Relaxed structures: Ni2Cu7

In Ni2Cu7, every Cu atom was replaced by Co or Ru. Each began in the structure of Ni2Cu7, and the atoms and the lattice relaxed within its symmetry.

Ni2Cu7 (Immm), relaxed in r2SCAN:
{"group": "Immm", "cell": {"a": 2.504, "b": 3.552, "c": 22.599}, "sites": [["Cu", "2a", 0, 0, 0], ["Cu", "4i", 0, 0, 0.1127], ["Cu", "4i", 0, 0, 0.3315], ["Cu", "4i", 0, 0, 0.4437], ["Ni", "4i", 0, 0, 0.2235]]}

Ni2Ru7 (Immm), relaxed in PBEsol:
{"group": "Immm", "cell": {"a": 2.648, "b": 3.713, "c": 23.434}, "sites": [["Ni", "4i", 0, 0, 0.2247], ["Ru", "2a", 0, 0, 0], ["Ru", "4i", 0, 0, 0.1153], ["Ru", "4i", 0, 0, 0.3301], ["Ru", "4i", 0, 0, 0.4432]]}

Ni2Co7 (Immm), held on the lattice of Ni2Cu7, spin-polarized, relaxed in r2SCAN:
{"group": "Immm", "cell": {"a": 2.504, "b": 3.552, "c": 22.598}, "sites": [["Co", "2a", 0, 0, 0], ["Co", "4i", 0, 0, 0.1113], ["Co", "4i", 0, 0, 0.3329], ["Co", "4i", 0, 0, 0.4441], ["Ni", "4i", 0, 0, 0.2221]]}

Ni2Co7 (Immm), held on the lattice of Ni2Cu7, spin-polarized, relaxed in PBEsol:
{"group": "Immm", "cell": {"a": 2.497, "b": 3.539, "c": 22.527}, "sites": [["Co", "2a", 0, 0, 0], ["Co", "4i", 0, 0, 0.1109], ["Co", "4i", 0, 0, 0.334], ["Co", "4i", 0, 0, 0.4444], ["Ni", "4i", 0, 0, 0.2218]]}
